Na3BrI2 (I4/mmm)

The starting structure is a calculated one from the Alexandria database (agm005627185).

Method
We optimised the atoms and lattice with plane-wave HSE06 in VASP, keeping the symmetry. We then ran r2SCAN+D3(BJ) (VASP) on the result. For comparison we relaxed it with r2SCAN (VASP) and the machine-learned potential PET-OMAD-S.

Computing times, on virtual CPUs of a shared Intel Xeon server
Method | k-points | One run
HSE06 (VASP) | 4×4×4 | 3.8 min on 6 CPUs
r2SCAN (VASP) | 6×6×6 | 2.2 min on 1 CPU
r2SCAN+D3(BJ) (VASP) | 6×6×6 | 2.5 min on 1 CPU
r2SCAN-L (VASP) | 6×6×6 | 11 min on 1 CPU
PET-OMAD-S | n/a | under 1 s on 1 CPU
One run is the wall time to compute the 6-atom cell from scratch, at fixed geometry with those k-points, plus any analysis of its bands, orbitals and charges, which differs between methods. Semilocal runs correct the energies, forces and stresses of HSE06 (VASP) for a coarse k-mesh, and a single run's time leaves them out.

Spin-orbit coupling is left out of the properties listed below, though the crystal holds I. The formation energy's elemental references include the Br2 molecule and the I2 molecule. The HSE06 k-mesh is coarse, which can put its gap about 0.05 eV off.

Structure
The crystal is tetragonal (I4/mmm). Its primitive cell in POSCAR format:
Na3BrI2
1.0
0 -4.4858 0
-4.4858 0 0
2.2429 -2.2429 -9.4685
Na Br I
3 1 2
Direct
0 0 0
0.342 0.658 0.316
0.658 0.342 0.684
0.5 0.5 0
0.1659 0.8341 0.6682
0.8341 0.1659 0.3318

Properties
Band gap (eV): HSE06 gives 4.70, r2SCAN gives 4.47, r2SCAN+D3(BJ) gives 4.43
Formation energy (eV/atom): HSE06 gives −1.545, r2SCAN gives −1.691, PET-OMAD-S gives −1.459
Volume per atom (Å³): HSE06 gives 31.76, r2SCAN gives 31.21, PET-OMAD-S gives 30.71
Bulk modulus (GPa): PET-OMAD-S gives 17
Harmonic-mean electron mass (m_e): r2SCAN gives 0.305, r2SCAN+D3(BJ) gives 0.307
Harmonic-mean hole mass (m_e): r2SCAN+D3(BJ) gives 0.94
Shear modulus (GPa): PET-OMAD-S gives 10

In HSE06 the gap is direct; the valence edge is mainly I p; the conduction edge is mainly Na s and I s.

Stability
At 0 K, PBEsol in the program GPAW finds no imaginary vibration at the zone centre.